Crystal record: Be2RuPt (P4/mmm)

The starting structure is that of CoFe (Pm-3m), with Fe replaced by Be and Co replaced by equal parts of Ru and Pt in one ordered arrangement.

Method
Structure relaxed by PBEsol in our DFT code. Relaxed separately: the machine-learned potential PET-OMAD-S and PBE (VASP).

Computing times, on virtual CPUs of a shared Intel Xeon (Granite Rapids) server
Method | k-points | One run
PBEsol (our DFT code) | 14×14×7 | 18 s on 1 CPU
PBE (VASP) | 14×14×7 | not given
r2SCAN+rVV10 (VASP) | 14×14×7 | not given
PET-OMAD-S | n/a | under 1 s on 1 CPU
One run is the wall time to compute the 4-atom cell from scratch, at fixed geometry with those k-points, plus any analysis of its bands, orbitals and charges, which differs between methods.

The density of states is a broadened average over interpolated bands, and can be 20% or more from the value at the Fermi level itself. The Fermi velocity is from interpolated bands, which at times puts it 10 to 20% too low. The k-mesh alone can make changes of about 3% in the density of states, so its trend here is hardly resolved.

Structure
The crystal is tetragonal, P4/mmm (No. 123), with a = 2.772 Å, c = 5.619 Å. Its sites are Be 2g (0, 0, 0.241); Ru 1c (1/2, 1/2, 0); Pt 1d (1/2, 1/2, 1/2).

Properties
Property | PBEsol | PET-OMAD-S | PBE
Formation energy (eV/atom) | −0.487 | −0.492 | −0.476
Volume per atom (Å³) | 10.80 | 10.80 | 11.10
Bulk modulus (GPa) | 238 | 216 | n/a
Density of states at E_F (states/eV per atom) | 0.59 | n/a | 0.62
Shear modulus (GPa) | 115 | 98 | n/a
Debye temperature from elasticity (K) | 463 | 429 | n/a
Highest phonon at Γ (cm⁻¹) | 502 | 498 | 481
Mean Fermi velocity (10⁵ m/s) | 4.9 | n/a | 4.8

It has no band gap in PBEsol, and the states at the Fermi level are mainly Ru d.

Stability
At 0 K, PBEsol finds no imaginary vibration at the zone centre.